Relaxed structures: V2MoB6

In V2MoB6, one V atom in 6 was replaced by Ti, Mn or W. All runs used one cell of 27 atoms, in which the atoms and the lattice relaxed.

V2MoB6 (P6/mmm), relaxed in PBEsol:
{"group": "P6/mmm", "cell": {"a": 5.219, "c": 3.055}, "sites": [["B", "6k", 0, 0.3372, 0.5], ["Mo", "1a", 0, 0, 0], ["V", "2c", "1/3", "2/3", 0]]}

Ti substituting for V in V2MoB6 (P6/mmm), 1 in 6, relaxed in PBEsol:
{"group": "R32", "cell": {"a": 9.055, "c": 9.206}, "sites": [["B", "18f", 0.1086, 0.2212, 0.8324], ["B", "18f", 0.1087, 0.2211, 0.5], ["B", "18f", 0.1089, 0.2215, 0.1681], ["Mo", "9d", 0, 0.6675, 0], ["Ti", "3a", 0, 0, 0], ["V", "6c", 0, 0, 0.336], ["V", "9d", 0, 0.3327, 0]]}

Mn substituting for V in V2MoB6 (P6/mmm), 1 in 6, spin-polarized, relaxed in PBEsol:
{"group": "R32", "cell": {"a": 9.028, "c": 9.174}, "sites": [["B", "18f", 0.1082, 0.2201, 0.6653], ["B", "18f", 0.1086, 0.2213, 0.0008], ["B", "18f", 0.1087, 0.2209, 0.3338], ["Mn", "3b", 0, 0, 0.5], ["Mo", "9e", 0, 0.6646, 0.5], ["V", "6c", 0, 0, 0.1645], ["V", "9e", 0, 0.336, 0.5]]}

W substituting for V in V2MoB6 (P6/mmm), 1 in 6, relaxed in PBEsol:
{"group": "R32", "cell": {"a": 9.065, "c": 9.242}, "sites": [["B", "18f", 0.1085, 0.2205, 0.4995], ["B", "18f", 0.1087, 0.2221, 0.8297], ["B", "18f", 0.1094, 0.2227, 0.1704], ["Mo", "9d", 0, 0.6672, 0], ["V", "6c", 0, 0, 0.3339], ["V", "9d", 0, 0.3321, 0], ["W", "3a", 0, 0, 0]]}
